Relaxed structures: HgO

One point defect at a time was put into HgO: O vacancy; Hg interstitial. The perfect cell has 32 atoms. Its lattice was held, and the atoms relaxed.

A neutral O vacancy in HgO (Pnma), 32-atom cell, relaxed in r2SCAN+D3(BJ):
31
Lattice="-6.6404 5.5284 0 6.6404 5.5284 0 0 5.5284 -7.0829" pbc="T T T"
O -0.856 9.675 -6.868
Hg -0.778 6.974 -6.217
Hg -4.095 12.44 -6.207
Hg -0.778 12.376 -6.217
Hg 2.545 12.438 -6.207
O -4.312 9.675 -5.639
O 2.405 9.675 -5.6
O -2.424 6.916 -5.042
O -2.424 12.433 -5.042
Hg -2.638 9.675 -4.477
Hg 0.736 9.675 -4.451
Hg 0.712 4.146 -4.432
Hg 4.033 9.675 -4.403
O 0.931 6.88 -3.826
O 0.931 12.469 -3.826
O -0.961 9.675 -3.35
O -0.942 4.146 -3.254
Hg -0.742 6.887 -2.666
Hg -0.742 12.462 -2.666
Hg -4.068 6.924 -2.623
Hg 2.573 6.897 -2.623
O 2.6 4.146 -1.936
O 2.318 9.675 -1.923
O -2.386 6.898 -1.475
O 4.254 6.923 -1.475
Hg -2.592 4.146 -0.87
Hg 0.878 4.146 -0.882
Hg -2.158 9.675 -0.909
Hg 0.472 9.675 -0.856
O 0.886 1.372 -0.292
O 0.886 6.92 -0.292

A neutral O vacancy in HgO (Pnma), 32-atom cell, relaxed in rVV10:
31
Lattice="-6.7674 5.5837 0 6.7674 5.5837 0 0 5.5837 -7.2275" pbc="T T T"
O -0.879 9.771 -6.993
Hg -0.807 7.049 -6.338
Hg -0.807 12.494 -6.338
Hg -4.187 12.556 -6.326
Hg 2.58 12.571 -6.326
O -4.362 9.771 -5.762
O 2.45 9.771 -5.737
O -2.481 6.987 -5.129
O -2.481 12.556 -5.129
Hg -2.665 9.771 -4.552
Hg 0.745 4.188 -4.534
Hg 0.765 9.771 -4.528
Hg 4.12 9.771 -4.517
O 0.951 6.946 -3.914
O 0.951 12.597 -3.914
O -0.959 9.771 -3.385
O -0.95 4.188 -3.334
Hg -0.756 6.948 -2.724
Hg -4.145 6.998 -2.67
Hg 2.622 6.961 -2.67
Hg -0.756 12.595 -2.724
O 2.629 4.188 -2
O 2.371 9.771 -2
O -2.427 6.975 -1.491
O 4.341 6.984 -1.491
Hg -2.642 4.188 -0.902
Hg 0.884 4.188 -0.902
Hg -2.217 9.771 -0.913
Hg 0.491 9.771 -0.871
O 0.888 1.36 -0.3
O 0.888 7.016 -0.3

A neutral O vacancy in HgO (Pnma), 32-atom cell, relaxed in r2SCAN+rVV10:
31
Lattice="-6.6425 5.4827 0 6.6425 5.4827 0 0 5.4827 -7.038" pbc="T T T"
O -0.849 9.595 -6.816
Hg -0.774 6.917 -6.175
Hg -4.092 12.338 -6.17
Hg -0.774 12.273 -6.175
Hg 2.551 12.334 -6.17
O -4.319 9.595 -5.617
O 2.4 9.595 -5.578
O -2.421 6.858 -4.996
O -2.421 12.332 -4.996
Hg 0.704 4.112 -4.409
Hg -2.648 9.595 -4.443
Hg 0.73 9.595 -4.423
Hg 4.027 9.595 -4.373
O 0.93 6.826 -3.816
O 0.93 12.363 -3.816
O -0.967 9.595 -3.316
O -0.947 4.112 -3.222
Hg -0.743 6.833 -2.648
Hg 2.573 6.841 -2.608
Hg -4.069 6.865 -2.608
Hg -0.743 12.357 -2.648
O 2.609 4.112 -1.939
O 2.321 9.595 -1.922
O -2.388 6.842 -1.452
O 4.254 6.864 -1.452
Hg -2.59 4.112 -0.863
Hg 0.882 4.112 -0.886
Hg -2.157 9.595 -0.887
Hg 0.477 9.595 -0.839
O 0.889 1.357 -0.302
O 0.889 6.867 -0.302

A neutral Hg interstitial in HgO (Pnma), 32-atom cell, relaxed in r2SCAN+D3(BJ):
33
Lattice="-6.6404 5.5284 0 6.6404 5.5284 0 0 5.5284 -7.0829" pbc="T T T"
O -1.029 15.256 -6.67
O -0.991 9.387 -6.585
Hg -4.099 12.611 -6.388
Hg -0.726 12.597 -6.269
Hg -0.705 6.867 -6.193
Hg 2.603 12.48 -6.087
O -4.222 9.915 -5.835
O 2.524 9.634 -5.535
O -2.443 12.613 -5.16
O -2.35 6.759 -4.968
Hg -2.406 10.287 -4.766
Hg -5.727 9.644 -4.481
Hg 4.209 9.641 -4.361
Hg 0.824 9.655 -4.406
O 0.882 6.949 -3.916
O 0.934 12.511 -3.942
O -0.857 9.906 -3.295
O -0.726 4.062 -3.23
Hg -2.746 8.341 -2.946
Hg 2.569 6.964 -2.765
Hg -0.722 12.523 -2.743
Hg -4.25 6.209 -2.501
Hg -0.6 6.516 -2.546
O 2.26 9.521 -2.026
O 2.207 4.607 -1.853
O 4.239 6.984 -1.559
O -2.234 6.235 -1.306
Hg -2.65 3.871 -0.793
Hg 0.594 9.621 -0.827
Hg 0.603 4.215 -0.706
Hg 3.903 4.532 -0.669
O 0.866 1.45 -0.456
O 1.003 7.081 -0.251

A neutral Hg interstitial in HgO (Pnma), 32-atom cell, relaxed in rVV10:
33
Lattice="-6.7674 5.5837 0 6.7674 5.5837 0 0 5.5837 -7.2275" pbc="T T T"
O -1.006 15.449 -6.764
O -0.959 9.517 -6.719
Hg 2.579 7.168 -6.516
Hg -0.751 12.723 -6.41
Hg -0.734 6.959 -6.288
Hg 2.625 12.604 -6.223
O -4.314 9.974 -5.974
O 2.533 9.741 -5.669
O -2.495 12.773 -5.249
O -2.434 6.871 -5.036
Hg -2.465 10.417 -4.882
Hg -5.849 9.721 -4.572
Hg 0.809 9.722 -4.48
Hg 4.257 9.752 -4.459
O 0.902 6.991 -4.001
O 0.931 12.653 -4.042
O -0.769 4.106 -3.286
O -0.9 10.011 -3.319
Hg -2.748 8.417 -3.025
Hg 2.617 7.018 -2.807
Hg -0.747 12.656 -2.786
Hg -4.354 6.281 -2.576
Hg -0.603 6.551 -2.574
O 2.326 9.604 -2.085
O 2.329 4.552 -1.949
O 4.313 7.058 -1.551
O -2.317 6.36 -1.32
Hg -2.662 3.925 -0.817
Hg 0.675 4.216 -0.753
Hg 0.641 9.721 -0.829
Hg 4.029 4.581 -0.674
O 0.865 1.46 -0.467
O 1.002 7.102 -0.3

A neutral Hg interstitial in HgO (Pnma), 32-atom cell, relaxed in r2SCAN+rVV10:
33
Lattice="-6.6425 5.4827 0 6.6425 5.4827 0 0 5.4827 -7.038" pbc="T T T"
O -1.03 15.111 -6.595
O -0.959 9.392 -6.534
Hg -4.11 12.501 -6.33
Hg -0.697 6.844 -6.197
Hg -0.725 12.445 -6.235
Hg 2.649 12.405 -6.075
O -4.264 9.755 -5.796
O 2.448 9.595 -5.478
O -2.495 12.454 -5.078
O -2.308 6.709 -4.941
Hg -2.497 10.14 -4.674
Hg -5.787 9.516 -4.458
Hg 0.726 9.515 -4.359
Hg 4.151 9.588 -4.322
O 0.645 12.275 -4.136
O 1.034 6.864 -3.975
O -0.772 4.016 -3.197
O -0.983 9.645 -3.198
Hg -2.7 8.096 -2.872
Hg -0.832 12.405 -2.753
Hg 2.643 6.958 -2.7
Hg -4.437 6.224 -2.565
Hg -0.39 6.479 -2.546
O 2.267 9.53 -2.02
O 2.276 4.549 -1.877
O 4.263 7.01 -1.415
O -1.932 6.341 -1.221
Hg -2.601 4.036 -0.825
Hg 0.609 9.521 -0.791
Hg 0.662 4.203 -0.701
Hg 3.927 4.458 -0.658
O 0.884 1.486 -0.488
O 1.069 7.063 -0.29
